Crystal record: HfV2O6 (C2/m)

The starting structure is a calculated one from the Alexandria database (agm005715908).

How was it computed?
We optimised the atoms and lattice with plane-wave HSE06 in our DFT code, keeping the symmetry. For comparison we relaxed it with r2SCAN (our DFT code) and the machine-learned potential MACE-MPA-0.

Computing times, on virtual CPUs of a shared Intel Xeon server
Method | k-points | One run
HSE06 (our DFT code) | 8×8×4 | 1.7 min on 8 CPUs
r2SCAN (our DFT code) | 8×8×4 | 82 s on 2 CPUs
r2SCAN+D3(BJ) (our DFT code) | 8×8×4 | 97 s on 1 CPU
HISS (our DFT code) | 5×5×2 | 1.9 min on 2 CPUs
MACE-MPA-0 | n/a | under 1 s on 1 CPU
PBEsol+DMFT (w2dynamics) | 10×10×6 | not given
One run is the wall time to compute the 9-atom cell from scratch, at fixed geometry with those k-points, plus any analysis of its bands, orbitals and charges, which differs between methods. Semilocal runs correct the energies, forces and stresses of HISS (our DFT code) for a coarse k-mesh, and a single run's time leaves them out. DMFT's k-points and times are for primitive cells, which can have fewer atoms, and one run covers its bands and all the iterations of its loop.

Bulk HfV2O6 was computed with parallel spins. At its relaxed geometry under PBEsol, the lower of two antiparallel starts ends about 25 meV per magnetic atom higher, and no other order was tried.

Where are the atoms?
The crystal is monoclinic (C2/m). Its primitive cell in POSCAR format:
HfV2O6
1.0
5.2031 -1.6942 -0.0411
5.2031 1.6942 -0.0411
-0.8195 0 6.9714
O V Hf
6 2 1
Direct
0.1274 0.1274 0.7938
0.8726 0.8726 0.2062
0.1927 0.1927 0.4023
0.8073 0.8073 0.5977
0.4018 0.4018 0.8723
0.5982 0.5982 0.1277
0.2568 0.2568 0.6774
0.7432 0.7432 0.3226
0 0 0

What does the calculation predict?
Property | HSE06 | r2SCAN | MACE-MPA-0
Band gap (eV) | 2.76 | 0.71 | n/a
Formation energy (eV/atom) | −2.937 | −2.961 | n/a
Spin moment per atom (μB) | 0.22 | 0.22 | n/a
Volume per atom (Å³) | 13.64 | 13.60 | 14.27
Bulk modulus (GPa) | n/a | n/a | 118
Harmonic-mean electron mass (m_e) | n/a | 1.702 | n/a

The hybrid HISS in our DFT code disagrees on the band gap, giving 4.05 eV. Local-orbital AM05 in the program SIESTA disagrees on the band gap, giving 0.00 eV. Dynamical mean-field theory (PBEsol+DMFT in w2dynamics; U = 5.8 eV and J = 0.64 eV on V d; a static U of 8 eV on O p) describes the paramagnet at 600 K. Such results depend on U and J, and a gap is typically 0.6 eV off. The paramagnet is an insulator, whose states are 88% V d just below the gap and 78% just above. It has a gap of about 0.9 eV and unscreened d moments of up to 1.0 μB.

What is known of its stability?
At 0 K, PBEsol in our DFT code finds no imaginary vibration at the zone centre.